Relaxed structures: Hf2ZrTiO8

Hydrostatic pressure was applied to Hf2ZrTiO8. The atoms and the lattice relaxed at each pressure.

Hf2ZrTiO8 (Pmm2), at 1.5 GPa, relaxed in PBEsol (Quantum ESPRESSO):
{"group": "Pmm2", "cell": {"a": 3.514, "b": 7.047, "c": 5.141}, "sites": [["Hf", "2g", 0, 0.2492, 0.9993], ["O", "1a", 0, 0, 0.3352], ["O", "1a", 0, 0, 0.8155], ["O", "1b", 0, 0.5, 0.2875], ["O", "1b", 0, 0.5, 0.7899], ["O", "2h", 0.5, 0.2395, 0.6884], ["O", "2h", 0.5, 0.2463, 0.1976], ["Ti", "1c", 0.5, 0, 0.5083], ["Zr", "1d", 0.5, 0.5, 0.4929]]}

Hf2ZrTiO8 (Pmm2), at 3 GPa, relaxed in PBEsol (Quantum ESPRESSO):
{"group": "Pmm2", "cell": {"a": 3.509, "b": 7.03, "c": 5.119}, "sites": [["Hf", "2g", 0, 0.2487, 0.9996], ["O", "1a", 0, 0, 0.3326], ["O", "1a", 0, 0, 0.8124], ["O", "1b", 0, 0.5, 0.2866], ["O", "1b", 0, 0.5, 0.7893], ["O", "2h", 0.5, 0.2395, 0.6901], ["O", "2h", 0.5, 0.2455, 0.1993], ["Ti", "1c", 0.5, 0, 0.5076], ["Zr", "1d", 0.5, 0.5, 0.4934]]}

Hf2ZrTiO8 (Pmm2), at 4.5 GPa, relaxed in PBEsol (Quantum ESPRESSO):
{"group": "Pmm2", "cell": {"a": 3.504, "b": 7.014, "c": 5.099}, "sites": [["Hf", "2g", 0, 0.2483, 0.9998], ["O", "1a", 0, 0, 0.3302], ["O", "1a", 0, 0, 0.8096], ["O", "1b", 0, 0.5, 0.2857], ["O", "1b", 0, 0.5, 0.7887], ["O", "2h", 0.5, 0.2396, 0.6916], ["O", "2h", 0.5, 0.2448, 0.201], ["Ti", "1c", 0.5, 0, 0.507], ["Zr", "1d", 0.5, 0.5, 0.4939]]}
